Relaxed structures: BP

In BP, every P atom was replaced by N or As. Each began in the structure of BP, and the atoms and the lattice relaxed within its symmetry.

BAs (F-43m), relaxed in PBE+D3(BJ) (CP2K):
{"group": "F-43m", "cell": {"a": 4.777}, "sites": [["As", "4c", 0.25, 0.25, 0.25], ["B", "4a", 0, 0, 0]]}

BAs (F-43m), held on the lattice of BP, relaxed in PBE+D3(BJ) (CP2K):
{"group": "F-43m", "cell": {"a": 4.503}, "sites": [["As", "4c", 0.25, 0.25, 0.25], ["B", "4a", 0, 0, 0]]}
